Relaxed structures: Mg4SiGe

Films of Mg4SiGe with (11-20) faces were cut to different thicknesses. Each has the bulk's composition, and bare surfaces. Indices refer to the conventional cell of the ordered crystal (R-3m). On the cubic axes of the simpler crystal in which Si and Ge aren't told apart, (11-20) is of the type {110}. The in-plane lattice was held at the bulk's, and all atoms relaxed.

Mg4SiGe (R-3m), relaxed in PBEsol (VASP):
{"group": "R-3m", "cell": {"a": 4.486, "c": 21.949}, "sites": [["Ge", "3b", 0, 0, 0.5], ["Mg", "6c", 0, 0, 0.1247], ["Mg", "6c", 0, 0, 0.3747], ["Si", "3a", 0, 0, 0]]}

The (11-20) surface of Mg4SiGe (R-3m), 4.5 Å film, relaxed in PBEsol (VASP):
12
Lattice="7.7612 0 0 -2.5927 7.3244 0 0 0 15.2428" pbc="T T F"
Ge 3.881 0 6.483
Mg 6.393 0.983 6.608
Mg 3.964 2.7 6.63
Si -1.296 3.662 6.552
Mg 1.205 4.625 6.63
Mg -1.225 6.342 6.608
Mg 2.501 0.963 8.612
Mg 0.072 2.68 8.635
Mg 5.097 4.645 8.635
Mg 2.667 6.362 8.612
Si 0 0 8.69
Ge 2.584 3.662 8.759

The (11-20) surface of Mg4SiGe (R-3m), 6.7 Å film, relaxed in PBEsol (VASP):
18
Lattice="7.7612 0 0 -2.5927 7.3244 0 0 0 17.4857" pbc="T T F"
Ge 3.881 0 6.36
Si -1.296 3.662 6.414
Mg 3.974 2.689 6.532
Mg 1.194 4.636 6.532
Mg 6.382 0.988 6.555
Mg -1.213 6.336 6.555
Si 0 0 8.743
Mg 2.642 0.871 8.743
Mg -0.066 2.787 8.743
Ge 2.584 3.662 8.743
Mg 5.235 4.537 8.743
Mg 2.526 6.453 8.743
Mg 6.382 0.988 10.931
Mg -1.213 6.336 10.931
Mg 3.974 2.689 10.953
Mg 1.194 4.636 10.953
Ge 3.881 0 11.125
Si -1.296 3.662 11.072

The (11-20) surface of Mg4SiGe (R-3m), 9.0 Å film, relaxed in PBEsol (VASP):
24
Lattice="7.7612 0 0 -2.5927 7.3244 0 0 0 19.7285" pbc="T T F"
Ge 3.881 0 6.44
Si -1.296 3.662 6.507
Mg 6.373 0.995 6.607
Mg 3.985 2.682 6.597
Mg 1.183 4.643 6.597
Mg -1.205 6.33 6.607
Si 0 0 8.684
Mg 2.596 0.903 8.732
Ge 2.584 3.662 8.69
Mg 2.572 6.421 8.732
Mg -0.022 2.755 8.752
Mg 5.19 4.57 8.752
Ge 3.881 0 11.039
Mg 6.486 0.908 10.977
Mg 3.869 2.759 10.996
Si -1.296 3.662 11.045
Mg 1.3 4.565 10.996
Mg -1.318 6.417 10.977
Mg 2.48 0.981 13.132
Mg 0.092 2.667 13.122
Mg 5.077 4.657 13.122
Mg 2.689 6.344 13.132
Si 0 0 13.222
Ge 2.584 3.662 13.288

The (11-20) surface of Mg4SiGe (R-3m), 11.2 Å film, relaxed in PBEsol (VASP):
30
Lattice="7.7612 0 0 -2.5927 7.3244 0 0 0 21.9713" pbc="T T F"
Ge 3.881 0 6.39
Si -1.296 3.662 6.458
Mg 6.366 0.999 6.597
Mg 3.992 2.675 6.584
Mg 1.176 4.649 6.584
Mg -1.198 6.326 6.597
Si 0 0 8.703
Mg 2.612 0.89 8.711
Mg -0.038 2.765 8.727
Ge 2.584 3.662 8.7
Mg 5.207 4.56 8.727
Mg 2.556 6.434 8.711
Ge 3.881 0 10.986
Mg 6.457 0.928 10.986
Mg 3.904 2.733 10.986
Si -1.296 3.662 10.986
Mg 1.265 4.591 10.986
Mg -1.288 6.396 10.986
Mg -0.038 2.765 13.244
Mg 5.207 4.56 13.244
Si 0 0 13.268
Mg 2.612 0.89 13.26
Ge 2.584 3.662 13.271
Mg 2.556 6.434 13.26
Mg 6.366 0.999 15.374
Mg 3.992 2.675 15.387
Mg 1.176 4.649 15.387
Mg -1.198 6.326 15.374
Si -1.296 3.662 15.514
Ge 3.881 0 15.581
